Relaxed structures: InGaS2

A uniaxial stress strained InGaS2 along [1-100]. Positive strain is tensile. Indices refer to the conventional cell of the ordered crystal (P-6m2). The atoms and the rest of the lattice relaxed, so that the only stress is the imposed one.

InGaS2 (P-6m2), -0.75% uniaxial strain along [1-100], relaxed in PBE+D3(BJ) (GPAW):
{"group": "Amm2", "cell": {"a": 15.855, "b": 3.741, "c": 6.417}, "sites": [["Ga", "4c", 0.4225, 0, 0.3331], ["In", "4c", 0.0876, 0, 0.9999], ["S", "4c", 0.1678, 0, 0.3347], ["S", "4c", 0.3569, 0, 0.9989]]}

InGaS2 (P-6m2), -1.5% uniaxial strain along [1-100], relaxed in PBE+D3(BJ) (GPAW):
{"group": "Amm2", "cell": {"a": 15.878, "b": 3.749, "c": 6.368}, "sites": [["Ga", "4c", 0.4226, 0, 0.333], ["In", "4c", 0.0875, 0, 0.9999], ["S", "4c", 0.1679, 0, 0.3361], ["S", "4c", 0.3568, 0, 0.9977]]}

InGaS2 (P-6m2), -2.25% uniaxial strain along [1-100], relaxed in PBE+D3(BJ) (GPAW):
{"group": "Amm2", "cell": {"a": 15.898, "b": 3.758, "c": 6.32}, "sites": [["Ga", "4c", 0.4227, 0, 0.3303], ["In", "4c", 0.0873, 0, 0.0023], ["S", "4c", 0.168, 0, 0.34], ["S", "4c", 0.3567, 0, 0.9941]]}

InGaS2 (P-6m2), -2.25% uniaxial strain along [1-100], other dimensions held, relaxed in PBE+D3(BJ) (GPAW):
{"group": "Amm2", "cell": {"a": 15.829, "b": 3.733, "c": 6.32}, "sites": [["Ga", "4c", 0.4225, 0, 0.3311], ["In", "4c", 0.0876, 0, 0.0017], ["S", "4c", 0.1689, 0, 0.3384], ["S", "4c", 0.3559, 0, 0.9955]]}
